Crystal record: Sc4AlN3 (P63/mmc)

The starting structure is a calculated one, made by putting other elements into a structure from the Materials Project or the Crystallography Open Database and relaxing it with the learned potential PET-OMat.

How was it computed?
The geometry is from r2SCAN (our DFT code, 500 eV cutoff) under symmetry constraints. Values from PBEsol (our DFT code), the machine-learned potential MACE-MPA-0 and the hybrid HSE06 (our DFT code) follow a separate relaxation.

Computing times, on virtual CPUs of a shared AMD EPYC server
Method | k-points | One run
r2SCAN (our DFT code) | 11×11×1 | 32 s on 1 CPU
r2SCAN (VASP) | 11×11×1 | not given
PBEsol (our DFT code) | 11×11×1 | 25 s on 1 CPU
r2SCAN+rVV10 (our DFT code) | 11×11×1 | 25 s on 1 CPU
HSE06 (our DFT code) | 10×10×1 | 43 s on 4 CPUs
HSE12s (our DFT code) | 10×10×1 | 44 s on 4 CPUs
MACE-MPA-0 | n/a | under 1 s on 1 CPU
One run is the wall time to compute the 16-atom cell from scratch, at fixed geometry with those k-points, plus any analysis of its bands, orbitals and charges, which differs between methods.

HSE06 tends to make a metal's bands too wide and its moments too large, so a GGA is often nearer to measurement. The density of states is a broadened average over interpolated bands, and can be 20% or more from the value at the Fermi level itself.

Where are the atoms?
The crystal is hexagonal (P63/mmc). Its primitive cell in POSCAR format:
Sc4AlN3
1.0
3.194 0 0
-1.597 2.7661 0
0 0 24.8856
N Al Sc
6 2 8
Direct
0 0 0
0 0 0.5
0.3333 0.6667 0.6063
0.6667 0.3333 0.3937
0.6667 0.3333 0.1063
0.3333 0.6667 0.8937
0.3333 0.6667 0.25
0.6667 0.3333 0.75
0 0 0.1525
0 0 0.8475
0 0 0.6525
0 0 0.3475
0.3333 0.6667 0.0508
0.6667 0.3333 0.9492
0.6667 0.3333 0.5508
0.3333 0.6667 0.4492

What does the calculation predict?
Formation energy (eV/atom): r2SCAN gives −1.752, PBEsol gives −1.670, MACE-MPA-0 gives −1.561, HSE06 gives −1.683
Bulk modulus (GPa): PBEsol gives 145, MACE-MPA-0 gives 122, HSE06 gives 148
Density of states within 0.4 eV of E_F (states/eV per atom): r2SCAN gives 0.24, PBEsol gives 0.28, HSE06 gives 0.18
Shear modulus (GPa): PBEsol gives 108, MACE-MPA-0 gives 99, HSE06 gives 114

LDA in the program GPAW has no result, as it didn't converge within the allowed steps.

What is known of its stability?
At 0 K, PBEsol finds no imaginary vibration at the zone centre.